Crystal record: Ba2Hf2Bi3Br3 (P-6m2)

Ba2Hf2Bi3Br3 was built from Ba2Hf2P3Cl3 (P-6m2; itself made from BaZrSe3 by substitution) by replacing Cl by Br, then replacing P by Bi.

Method
Structure relaxed by PBEsol in the program GPAW. Relaxed separately: the machine-learned potential PET-OMat-S.

Computing times, on virtual CPUs of a shared server
Method | k-points | One run
PBEsol (GPAW) | 6×6×5 | 4.1 min on 2 CPUs
PET-OMat-S | n/a | under 1 s on 1 CPU
One run is the wall time to compute the 10-atom cell from scratch, at fixed geometry with those k-points, plus any analysis of its bands, orbitals and charges, which differs between methods.

A machine-learned potential finds that this structure, once disturbed, distorts and gains at least 12 meV per atom. The density of states is a broadened average over interpolated bands, and can be 20% or more from the value at the Fermi level itself. The formation energy's elemental references include the Br2 molecule.

Structure
{"space_group": "P-6m2 (No. 187)", "abc_angstrom": [7.568, 7.568, 6.383], "angles": [90, 90, 120], "sites": [["Bi", "3k", 0.3771, 0.1885, 0.5], ["Br", "3j", 0.1707, 0.3414, 0], ["Ba", "1e", 0.6667, 0.3333, 0], ["Ba", "1d", 0.3333, 0.6667, 0.5], ["Hf", "2g", 0, 0, 0.2677]]}

Properties
Formation energy (eV/atom): PBEsol gives −0.986, PET-OMat-S gives −0.921
Volume per atom (Å³): PBEsol gives 31.66, PET-OMat-S gives 34.13
Density of states at E_F (states/eV per atom): PBEsol gives 0.39

It has no band gap in PBEsol, and the states at the Fermi level are mainly Hf d and Bi p.

Stability
At 0 K, PET-OMat-S finds it unstable, with imaginary vibration at the zone centre (down to 35i cm⁻¹).